Relaxed structures: Y3Pt4Ge4

One point defect at a time was put into Y3Pt4Ge4: Ge vacancy (3-fold site); Pt vacancy; Y interstitial. The perfect cell has 33 atoms. Its lattice was held, and the atoms relaxed.

Y3Pt4Ge4 (C2/m), relaxed in r2SCAN:
{"group": "C2/m", "cell": {"a": 8.221, "b": 13.819, "c": 4.179, "beta": 120.56}, "sites": [["Ge", "4g", 0, 0.2201, 0], ["Ge", "4i", 0.1868, 0.5, 0.188], ["Pt", "8j", 0.202, 0.1735, 0.7028], ["Y", "2a", 0, 0, 0], ["Y", "4h", 0, 0.3745, 0.5]]}

Y3Pt4Ge4 (C2/m), relaxed in PBEsol:
{"group": "C2/m", "cell": {"a": 8.172, "b": 13.717, "c": 4.143, "beta": 120.46}, "sites": [["Ge", "4g", 0, 0.2194, 0], ["Ge", "4i", 0.1879, 0.5, 0.1886], ["Pt", "8j", 0.202, 0.1741, 0.7022], ["Y", "2a", 0, 0, 0], ["Y", "4h", 0, 0.375, 0.5]]}

A neutral Ge vacancy (3-fold site) in Y3Pt4Ge4 (C2/m), 33-atom cell, relaxed in r2SCAN:
32
Lattice="-2.0897 -3.5398 -6.9093 2.0897 3.5398 -6.9093 8.3588 -7.0796 0" pbc="T T T"
Y 4.251 -3.517 -12.073
Pt 6.305 -5.679 -11.452
Pt 2.082 -1.448 -11.399
Ge -0.003 -0.033 -10.747
Ge 2.067 -3.57 -9.964
Ge 6.274 -3.584 -9.918
Pt 4.148 -4.996 -9.407
Pt 8.375 -4.983 -9.3
Pt -0.025 -2.133 -9.271
Pt 4.151 -2.163 -9.216
Y 6.189 -7.032 -8.641
Y 2.09 0.005 -8.635
Y 6.231 -10.574 -6.909
Ge 4.179 -8.293 -6.909
Ge 8.294 -5.772 -6.909
Y 2.188 -3.506 -6.909
Y 6.315 -3.426 -6.909
Ge -0.001 -1.314 -6.909
Ge 4.21 -1.259 -6.909
Ge 4.247 1.35 -6.909
Y 6.189 -7.032 -5.178
Y 2.09 0.005 -5.183
Pt 4.151 -2.163 -4.602
Pt 8.375 -4.983 -4.518
Pt -0.025 -2.133 -4.548
Pt 4.148 -4.996 -4.412
Ge 2.067 -3.57 -3.855
Ge 6.274 -3.584 -3.901
Ge -0.003 -0.033 -3.072
Pt 6.305 -5.679 -2.366
Pt 2.082 -1.448 -2.42
Y 4.251 -3.517 -1.745

A neutral Ge vacancy (3-fold site) in Y3Pt4Ge4 (C2/m), 33-atom cell, relaxed in PBEsol:
32
Lattice="-2.0713 -3.5219 -6.8584 2.0713 3.5219 -6.8584 8.2851 -7.0438 0" pbc="T T T"
Y 4.213 -3.499 -11.991
Pt 6.244 -5.646 -11.355
Pt 2.065 -1.44 -11.311
Ge -0.004 -0.032 -10.677
Ge 2.052 -3.549 -9.883
Ge 6.217 -3.556 -9.84
Pt 4.116 -4.964 -9.317
Pt 8.295 -4.955 -9.242
Pt -0.023 -2.123 -9.214
Pt 4.121 -2.145 -9.166
Y 6.134 -6.999 -8.567
Y 2.071 0.003 -8.566
Y 6.183 -10.531 -6.858
Ge 4.138 -8.27 -6.858
Ge 8.234 -5.738 -6.858
Y 2.172 -3.5 -6.858
Y 6.243 -3.428 -6.858
Ge -0.008 -1.313 -6.858
Ge 4.175 -1.256 -6.858
Ge 4.203 1.347 -6.858
Y 2.071 0.003 -5.151
Y 6.134 -6.999 -5.149
Pt 4.121 -2.145 -4.551
Pt 8.295 -4.955 -4.475
Pt -0.023 -2.123 -4.503
Pt 4.116 -4.964 -4.4
Ge 6.217 -3.556 -3.877
Ge 2.052 -3.549 -3.834
Ge -0.004 -0.032 -3.04
Pt 6.244 -5.646 -2.362
Pt 2.065 -1.44 -2.405
Y 4.213 -3.499 -1.726

A neutral Pt vacancy in Y3Pt4Ge4 (C2/m), 33-atom cell, relaxed in r2SCAN:
32
Lattice="-2.0897 -3.5398 -6.9093 2.0897 3.5398 -6.9093 8.3588 -7.0796 0" pbc="T T T"
Y 4.184 -3.6 -12.04
Pt 6.28 -5.691 -11.415
Pt 2.082 -1.434 -11.414
Ge 0.008 0.004 -10.789
Ge 6.233 -3.564 -9.929
Ge 2.119 -3.546 -9.933
Pt 8.318 -4.906 -9.3
Pt 4.189 -2.254 -9.282
Pt -0.039 -2.103 -9.316
Y 6.246 -7.011 -8.667
Y 2.091 -0.002 -8.654
Ge 4.191 -8.376 -6.905
Ge 8.389 -5.754 -6.917
Ge 4.167 -5.715 -6.916
Y -2.071 -3.531 -6.927
Y 2.045 -3.541 -6.892
Y 6.298 -3.516 -6.878
Ge -0.019 -1.302 -6.923
Ge 4.167 -1.344 -6.93
Ge 4.181 1.295 -6.906
Y 6.255 -7.065 -5.167
Y 2.097 -0.009 -5.17
Pt 4.172 -5.005 -4.484
Pt 8.339 -4.986 -4.528
Pt 0.017 -2.11 -4.509
Pt 4.17 -2.134 -4.523
Ge 2.092 -3.583 -3.868
Ge 6.256 -3.448 -3.895
Ge 0.002 -0.006 -3.037
Pt 6.283 -5.542 -2.431
Pt 2.167 -1.457 -2.408
Y 4.202 -3.528 -1.739

A neutral Pt vacancy in Y3Pt4Ge4 (C2/m), 33-atom cell, relaxed in PBEsol:
32
Lattice="-2.0713 -3.5219 -6.8584 2.0713 3.5219 -6.8584 8.2851 -7.0438 0" pbc="T T T"
Y 4.153 -3.565 -11.968
Pt 6.23 -5.654 -11.338
Pt 2.067 -1.438 -11.311
Ge 0.01 -0.008 -10.719
Ge 2.114 -3.556 -9.847
Ge 6.171 -3.556 -9.845
Pt 8.247 -4.9 -9.252
Pt 4.15 -2.233 -9.227
Pt -0.026 -2.104 -9.248
Y 6.196 -6.983 -8.598
Y 2.071 -0.002 -8.581
Ge 4.158 -8.334 -6.864
Ge 4.129 -5.658 -6.893
Ge 8.315 -5.715 -6.868
Y -2.052 -3.512 -6.876
Ge -0.023 -1.298 -6.869
Ge 4.131 -1.342 -6.88
Ge 4.143 1.296 -6.853
Y 2.013 -3.512 -6.834
Y 6.252 -3.491 -6.809
Y 6.198 -7.025 -5.141
Y 2.077 -0.004 -5.135
Pt 4.151 -4.974 -4.452
Pt 8.265 -4.952 -4.483
Pt 0.013 -2.103 -4.47
Pt 4.122 -2.124 -4.491
Ge 2.073 -3.574 -3.843
Ge 6.202 -3.403 -3.84
Ge -0.001 -0.006 -3.006
Pt 6.222 -5.535 -2.424
Pt 2.133 -1.452 -2.399
Y 4.159 -3.515 -1.72

A neutral Y interstitial in Y3Pt4Ge4 (C2/m), 33-atom cell, relaxed in r2SCAN:
{"group": "P-1", "cell": {"a": 8.04, "b": 8.04, "c": 10.954, "alpha": 94.95, "beta": 94.95, "gamma": 118.5}, "sites": [["Ge", "2i", 0.0367, 0.0485, 0.7216], ["Ge", "2i", 0.0969, 0.5419, 0.3436], ["Ge", "2i", 0.2878, 0.2768, 0.6018], ["Ge", "2i", 0.3165, 0.8274, 0.9678], ["Ge", "2i", 0.3832, 0.4137, 0.0702], ["Ge", "2i", 0.455, 0.8769, 0.6675], ["Pt", "2i", 0.0788, 0.7773, 0.7832], ["Pt", "2i", 0.1598, 0.5512, 0.0931], ["Pt", "2i", 0.2034, 0.8525, 0.265], ["Pt", "2i", 0.2332, 0.5452, 0.5581], ["Pt", "2i", 0.3915, 0.1239, 0.1148], ["Pt", "2i", 0.4763, 0.824, 0.4276], ["Y", "2i", 0.0014, 0.1731, 0.9699], ["Y", "2i", 0.1179, 0.8574, 0.5134], ["Y", "2i", 0.2317, 0.4904, 0.8132], ["Y", "2i", 0.332, 0.3449, 0.3367], ["Y", "2i", 0.4293, 0.1796, 0.834]]}

A neutral Y interstitial in Y3Pt4Ge4 (C2/m), 33-atom cell, relaxed in PBEsol:
{"group": "P-1", "cell": {"a": 7.983, "b": 7.983, "c": 10.875, "alpha": 95.05, "beta": 95.05, "gamma": 118.43}, "sites": [["Ge", "2i", 0.0341, 0.0423, 0.7284], ["Ge", "2i", 0.1218, 0.5593, 0.3366], ["Ge", "2i", 0.2868, 0.2831, 0.6024], ["Ge", "2i", 0.3195, 0.827, 0.9692], ["Ge", "2i", 0.3875, 0.4219, 0.0741], ["Ge", "2i", 0.4406, 0.8695, 0.6699], ["Pt", "2i", 0.0914, 0.7697, 0.7745], ["Pt", "2i", 0.1565, 0.5526, 0.0956], ["Pt", "2i", 0.1953, 0.5388, 0.5615], ["Pt", "2i", 0.2153, 0.8682, 0.2618], ["Pt", "2i", 0.3869, 0.1289, 0.1095], ["Pt", "2i", 0.4718, 0.8176, 0.4345], ["Y", "2i", 0.0041, 0.1748, 0.9808], ["Y", "2i", 0.1202, 0.8685, 0.5091], ["Y", "2i", 0.2254, 0.4827, 0.8154], ["Y", "2i", 0.3372, 0.3423, 0.3409], ["Y", "2i", 0.4281, 0.1782, 0.8305]]}
